Relaxed structures: MoRu3Ni2

A uniaxial stress strained MoRu3Ni2 along [100]. Positive strain is tensile. Indices refer to the conventional cell of the ordered crystal (Amm2). The atoms and the rest of the lattice relaxed, so that the only stress is the imposed one.

MoRu3Ni2 (Amm2), relaxed in r2SCAN (our DFT code):
{"group": "Amm2", "cell": {"a": 4.243, "b": 2.679, "c": 13.668}, "sites": [["Mo", "2a", 0, 0, 0.8836], ["Ni", "2a", 0, 0, 0.2238], ["Ni", "2b", 0.5, 0, 0.7751], ["Ru", "2a", 0, 0, 0.5587], ["Ru", "2b", 0.5, 0, 0.114], ["Ru", "2b", 0.5, 0, 0.4448]]}

MoRu3Ni2 (Amm2), relaxed in r2SCAN+rVV10 (our DFT code):
{"group": "Amm2", "cell": {"a": 4.231, "b": 2.672, "c": 13.626}, "sites": [["Mo", "2a", 0, 0, 0.8835], ["Ni", "2a", 0, 0, 0.2238], ["Ni", "2b", 0.5, 0, 0.7751], ["Ru", "2a", 0, 0, 0.5588], ["Ru", "2b", 0.5, 0, 0.1142], ["Ru", "2b", 0.5, 0, 0.4447]]}

MoRu3Ni2 (Amm2), relaxed in rev-vdW-DF2 (CP2K):
{"group": "Amm2", "cell": {"a": 4.261, "b": 2.69, "c": 13.711}, "sites": [["Mo", "2a", 0, 0, 0.8836], ["Ni", "2a", 0, 0, 0.2236], ["Ni", "2b", 0.5, 0, 0.7754], ["Ru", "2a", 0, 0, 0.5585], ["Ru", "2b", 0.5, 0, 0.1141], ["Ru", "2b", 0.5, 0, 0.4448]]}

MoRu3Ni2 (Amm2), -2% uniaxial strain along [100], relaxed in r2SCAN (our DFT code):
{"group": "Amm2", "cell": {"a": 4.158, "b": 2.697, "c": 13.738}, "sites": [["Mo", "2a", 0, 0, 0.8834], ["Ni", "2a", 0, 0, 0.2245], ["Ni", "2b", 0.5, 0, 0.7745], ["Ru", "2a", 0, 0, 0.559], ["Ru", "2b", 0.5, 0, 0.1144], ["Ru", "2b", 0.5, 0, 0.4443]]}

MoRu3Ni2 (Amm2), -2% uniaxial strain along [100], relaxed in PBEsol (Quantum ESPRESSO):
{"group": "Amm2", "cell": {"a": 4.14, "b": 2.683, "c": 13.675}, "sites": [["Mo", "2a", 0, 0, 0.8835], ["Ni", "2a", 0, 0, 0.2242], ["Ni", "2b", 0.5, 0, 0.7748], ["Ru", "2a", 0, 0, 0.5587], ["Ru", "2b", 0.5, 0, 0.1143], ["Ru", "2b", 0.5, 0, 0.4445]]}

MoRu3Ni2 (Amm2), -2% uniaxial strain along [100], relaxed in r2SCAN+rVV10 (our DFT code):
{"group": "Amm2", "cell": {"a": 4.147, "b": 2.69, "c": 13.693}, "sites": [["Mo", "2a", 0, 0, 0.8833], ["Ni", "2a", 0, 0, 0.2245], ["Ni", "2b", 0.5, 0, 0.7744], ["Ru", "2a", 0, 0, 0.559], ["Ru", "2b", 0.5, 0, 0.1145], ["Ru", "2b", 0.5, 0, 0.4442]]}

MoRu3Ni2 (Amm2), -2% uniaxial strain along [100], relaxed in rev-vdW-DF2 (CP2K):
{"group": "Amm2", "cell": {"a": 4.176, "b": 2.707, "c": 13.781}, "sites": [["Mo", "2a", 0, 0, 0.8834], ["Ni", "2a", 0, 0, 0.2242], ["Ni", "2b", 0.5, 0, 0.7749], ["Ru", "2a", 0, 0, 0.5587], ["Ru", "2b", 0.5, 0, 0.1144], ["Ru", "2b", 0.5, 0, 0.4443]]}

MoRu3Ni2 (Amm2), -1% uniaxial strain along [100], relaxed in r2SCAN (our DFT code):
{"group": "Amm2", "cell": {"a": 4.2, "b": 2.687, "c": 13.701}, "sites": [["Mo", "2a", 0, 0, 0.8835], ["Ni", "2a", 0, 0, 0.2241], ["Ni", "2b", 0.5, 0, 0.7748], ["Ru", "2a", 0, 0, 0.5589], ["Ru", "2b", 0.5, 0, 0.1142], ["Ru", "2b", 0.5, 0, 0.4445]]}

MoRu3Ni2 (Amm2), -1% uniaxial strain along [100], relaxed in PBEsol (Quantum ESPRESSO):
{"group": "Amm2", "cell": {"a": 4.182, "b": 2.674, "c": 13.641}, "sites": [["Mo", "2a", 0, 0, 0.8836], ["Ni", "2a", 0, 0, 0.2239], ["Ni", "2b", 0.5, 0, 0.7751], ["Ru", "2a", 0, 0, 0.5585], ["Ru", "2b", 0.5, 0, 0.1141], ["Ru", "2b", 0.5, 0, 0.4448]]}

MoRu3Ni2 (Amm2), -1% uniaxial strain along [100], relaxed in r2SCAN+rVV10 (our DFT code):
{"group": "Amm2", "cell": {"a": 4.189, "b": 2.68, "c": 13.658}, "sites": [["Mo", "2a", 0, 0, 0.8834], ["Ni", "2a", 0, 0, 0.2241], ["Ni", "2b", 0.5, 0, 0.7748], ["Ru", "2a", 0, 0, 0.5589], ["Ru", "2b", 0.5, 0, 0.1144], ["Ru", "2b", 0.5, 0, 0.4445]]}

MoRu3Ni2 (Amm2), -1% uniaxial strain along [100], relaxed in rev-vdW-DF2 (CP2K):
{"group": "Amm2", "cell": {"a": 4.218, "b": 2.698, "c": 13.744}, "sites": [["Mo", "2a", 0, 0, 0.8835], ["Ni", "2a", 0, 0, 0.2239], ["Ni", "2b", 0.5, 0, 0.7751], ["Ru", "2a", 0, 0, 0.5586], ["Ru", "2b", 0.5, 0, 0.1142], ["Ru", "2b", 0.5, 0, 0.4446]]}

MoRu3Ni2 (Amm2), +1% uniaxial strain along [100], relaxed in r2SCAN (our DFT code):
{"group": "Amm2", "cell": {"a": 4.285, "b": 2.671, "c": 13.637}, "sites": [["Mo", "2a", 0, 0, 0.8836], ["Ni", "2a", 0, 0, 0.2235], ["Ni", "2b", 0.5, 0, 0.7754], ["Ru", "2a", 0, 0, 0.5586], ["Ru", "2b", 0.5, 0, 0.114], ["Ru", "2b", 0.5, 0, 0.445]]}

MoRu3Ni2 (Amm2), +1% uniaxial strain along [100], relaxed in PBEsol (Quantum ESPRESSO):
{"group": "Amm2", "cell": {"a": 4.267, "b": 2.657, "c": 13.578}, "sites": [["Mo", "2a", 0, 0, 0.8837], ["Ni", "2a", 0, 0, 0.2232], ["Ni", "2b", 0.5, 0, 0.7757], ["Ru", "2a", 0, 0, 0.5583], ["Ru", "2b", 0.5, 0, 0.1139], ["Ru", "2b", 0.5, 0, 0.4452]]}

MoRu3Ni2 (Amm2), +1% uniaxial strain along [100], relaxed in r2SCAN+rVV10 (our DFT code):
{"group": "Amm2", "cell": {"a": 4.273, "b": 2.663, "c": 13.596}, "sites": [["Mo", "2a", 0, 0, 0.1165], ["Ni", "2a", 0, 0, 0.7765], ["Ni", "2b", 0.5, 0, 0.2247], ["Ru", "2a", 0, 0, 0.4414], ["Ru", "2b", 0.5, 0, 0.5551], ["Ru", "2b", 0.5, 0, 0.8858]]}

MoRu3Ni2 (Amm2), +1% uniaxial strain along [100], relaxed in rev-vdW-DF2 (CP2K):
{"group": "Amm2", "cell": {"a": 4.304, "b": 2.681, "c": 13.683}, "sites": [["Mo", "2a", 0, 0, 0.1164], ["Ni", "2a", 0, 0, 0.7768], ["Ni", "2b", 0.5, 0, 0.2243], ["Ru", "2a", 0, 0, 0.4416], ["Ru", "2b", 0.5, 0, 0.555], ["Ru", "2b", 0.5, 0, 0.8859]]}

MoRu3Ni2 (Amm2), +2% uniaxial strain along [100], relaxed in r2SCAN (our DFT code):
{"group": "Amm2", "cell": {"a": 4.327, "b": 2.664, "c": 13.609}, "sites": [["Mo", "2a", 0, 0, 0.8837], ["Ni", "2a", 0, 0, 0.2232], ["Ni", "2b", 0.5, 0, 0.7756], ["Ru", "2a", 0, 0, 0.5585], ["Ru", "2b", 0.5, 0, 0.1139], ["Ru", "2b", 0.5, 0, 0.4451]]}

MoRu3Ni2 (Amm2), +2% uniaxial strain along [100], relaxed in PBEsol (Quantum ESPRESSO):
{"group": "Amm2", "cell": {"a": 4.309, "b": 2.65, "c": 13.551}, "sites": [["Mo", "2a", 0, 0, 0.1163], ["Ni", "2a", 0, 0, 0.777], ["Ni", "2b", 0.5, 0, 0.2241], ["Ru", "2a", 0, 0, 0.4418], ["Ru", "2b", 0.5, 0, 0.5547], ["Ru", "2b", 0.5, 0, 0.8861]]}

MoRu3Ni2 (Amm2), +2% uniaxial strain along [100], relaxed in r2SCAN+rVV10 (our DFT code):
{"group": "Amm2", "cell": {"a": 4.316, "b": 2.656, "c": 13.569}, "sites": [["Mo", "2a", 0, 0, 0.8835], ["Ni", "2a", 0, 0, 0.2232], ["Ni", "2b", 0.5, 0, 0.7756], ["Ru", "2a", 0, 0, 0.5585], ["Ru", "2b", 0.5, 0, 0.1141], ["Ru", "2b", 0.5, 0, 0.4451]]}

MoRu3Ni2 (Amm2), +2% uniaxial strain along [100], relaxed in rev-vdW-DF2 (CP2K):
{"group": "Amm2", "cell": {"a": 4.346, "b": 2.674, "c": 13.655}, "sites": [["Mo", "2a", 0, 0, 0.8836], ["Ni", "2a", 0, 0, 0.2229], ["Ni", "2b", 0.5, 0, 0.776], ["Ru", "2a", 0, 0, 0.5583], ["Ru", "2b", 0.5, 0, 0.114], ["Ru", "2b", 0.5, 0, 0.4451]]}

MoRu3Ni2 (Amm2), +2% uniaxial strain along [100], other dimensions held, relaxed in r2SCAN (our DFT code):
{"group": "Amm2", "cell": {"a": 4.327, "b": 2.679, "c": 13.668}, "sites": [["Mo", "2a", 0, 0, 0.1161], ["Ni", "2a", 0, 0, 0.7766], ["Ni", "2b", 0.5, 0, 0.2245], ["Ru", "2a", 0, 0, 0.4416], ["Ru", "2b", 0.5, 0, 0.5549], ["Ru", "2b", 0.5, 0, 0.8863]]}

MoRu3Ni2 (Amm2), +2% uniaxial strain along [100], other dimensions held, relaxed in PBEsol (Quantum ESPRESSO):
{"group": "Amm2", "cell": {"a": 4.309, "b": 2.665, "c": 13.607}, "sites": [["Mo", "2a", 0, 0, 0.8839], ["Ni", "2a", 0, 0, 0.2231], ["Ni", "2b", 0.5, 0, 0.7758], ["Ru", "2a", 0, 0, 0.5582], ["Ru", "2b", 0.5, 0, 0.1137], ["Ru", "2b", 0.5, 0, 0.4454]]}

MoRu3Ni2 (Amm2), +2% uniaxial strain along [100], other dimensions held, relaxed in r2SCAN+rVV10 (our DFT code):
{"group": "Amm2", "cell": {"a": 4.316, "b": 2.671, "c": 13.626}, "sites": [["Mo", "2a", 0, 0, 0.8837], ["Ni", "2a", 0, 0, 0.2233], ["Ni", "2b", 0.5, 0, 0.7755], ["Ru", "2a", 0, 0, 0.5585], ["Ru", "2b", 0.5, 0, 0.1139], ["Ru", "2b", 0.5, 0, 0.4451]]}

MoRu3Ni2 (Amm2), +2% uniaxial strain along [100], other dimensions held, relaxed in rev-vdW-DF2 (CP2K):
{"group": "Amm2", "cell": {"a": 4.346, "b": 2.69, "c": 13.711}, "sites": [["Mo", "2a", 0, 0, 0.1161], ["Ni", "2a", 0, 0, 0.7768], ["Ni", "2b", 0.5, 0, 0.2242], ["Ru", "2a", 0, 0, 0.4417], ["Ru", "2b", 0.5, 0, 0.5549], ["Ru", "2b", 0.5, 0, 0.8862]]}
